Relaxed structures: Hf2IrSi2

Films of Hf2IrSi2 with (100) faces were cut to different thicknesses. Each has the bulk's composition, and bare surfaces. Indices refer to the conventional cell of the ordered crystal (Immm). The in-plane lattice was held at the bulk's, and all atoms relaxed.

Hf2IrSi2 (Immm), relaxed in PBEsol:
{"group": "Immm", "cell": {"a": 3.76, "b": 5.265, "c": 8.098}, "sites": [["Hf", "4i", 0, 0, 0.2929], ["Ir", "2b", 0, 0.5, 0.5], ["Si", "4g", 0, 0.2763, 0]]}

The (100) surface of Hf2IrSi2 (Immm), 3.8 Å film, relaxed in r2SCAN:
10
Lattice="5.2837 0 0 0 8.1525 0 0 0 14.8802" pbc="T T F"
Si 1.297 4.076 6.291
Si 3.987 4.076 6.291
Ir 0 0 6.58
Hf 2.642 1.652 6.844
Hf 2.642 6.501 6.844
Hf 0 2.424 8.036
Hf 0 5.728 8.036
Ir 2.642 4.076 8.3
Si 1.345 0 8.589
Si 3.939 0 8.589

The (100) surface of Hf2IrSi2 (Immm), 3.8 Å film, relaxed in PBEsol:
10
Lattice="5.2653 0 0 0 8.0975 0 0 0 14.8802" pbc="T T F"
Si 1.269 4.049 6.254
Si 3.996 4.049 6.254
Ir 0 0 6.633
Hf 2.633 1.648 6.858
Hf 2.633 6.45 6.858
Hf 0 2.401 8.022
Hf 0 5.696 8.022
Ir 2.633 4.049 8.248
Si 1.364 0 8.626
Si 3.902 0 8.626

The (100) surface of Hf2IrSi2 (Immm), 5.6 Å film, relaxed in r2SCAN:
15
Lattice="5.2837 0 0 0 8.1525 0 0 0 16.7604" pbc="T T F"
Si 1.193 4.076 6.42
Si 4.091 4.076 6.42
Ir 0 0 6.579
Hf 2.642 1.702 6.661
Hf 2.642 6.451 6.661
Si 1.458 0 8.38
Si 3.825 0 8.38
Hf 0 2.402 8.38
Ir 2.642 4.076 8.38
Hf 0 5.751 8.38
Hf 2.642 1.702 10.099
Hf 2.642 6.451 10.099
Ir 0 0 10.182
Si 1.193 4.076 10.34
Si 4.091 4.076 10.34

The (100) surface of Hf2IrSi2 (Immm), 5.6 Å film, relaxed in PBEsol:
15
Lattice="5.2653 0 0 0 8.0975 0 0 0 16.7604" pbc="T T F"
Si 1.194 4.049 6.423
Si 4.072 4.049 6.423
Ir 0 0 6.579
Hf 2.633 1.683 6.662
Hf 2.633 6.414 6.662
Si 1.454 0 8.38
Si 3.811 0 8.38
Hf 0 2.382 8.38
Ir 2.633 4.049 8.38
Hf 0 5.716 8.38
Hf 2.633 1.683 10.098
Hf 2.633 6.414 10.098
Ir 0 0 10.182
Si 1.194 4.049 10.337
Si 4.072 4.049 10.337

The (100) surface of Hf2IrSi2 (Immm), 7.5 Å film, relaxed in r2SCAN:
20
Lattice="5.2837 0 0 0 8.1525 0 0 0 18.6406" pbc="T T F"
Si 1.256 4.076 6.356
Si 4.028 4.076 6.356
Ir 0 0 6.573
Hf 2.642 1.673 6.634
Hf 2.642 6.48 6.634
Hf 0 2.4 8.272
Hf 0 5.752 8.272
Si 1.466 0 8.408
Si 3.817 0 8.408
Ir 2.642 4.076 8.408
Ir 0 0 10.233
Si 1.176 4.076 10.233
Si 4.108 4.076 10.233
Hf 2.642 1.676 10.369
Hf 2.642 6.477 10.369
Hf 0 2.404 12.007
Hf 0 5.749 12.007
Ir 2.642 4.076 12.068
Si 1.386 0 12.285
Si 3.898 0 12.285

The (100) surface of Hf2IrSi2 (Immm), 7.5 Å film, relaxed in PBEsol:
20
Lattice="5.2653 0 0 0 8.0975 0 0 0 18.6406" pbc="T T F"
Si 1.242 4.049 6.349
Si 4.023 4.049 6.349
Ir 0 0 6.593
Hf 2.633 1.658 6.656
Hf 2.633 6.44 6.656
Hf 0 2.38 8.273
Hf 0 5.717 8.273
Si 1.461 0 8.428
Si 3.804 0 8.428
Ir 2.633 4.049 8.386
Si 1.172 4.049 10.212
Si 4.093 4.049 10.212
Ir 0 0 10.254
Hf 2.633 1.669 10.367
Hf 2.633 6.429 10.367
Hf 0 2.391 11.985
Ir 2.633 4.049 12.048
Hf 0 5.707 11.985
Si 1.39 0 12.292
Si 3.875 0 12.292
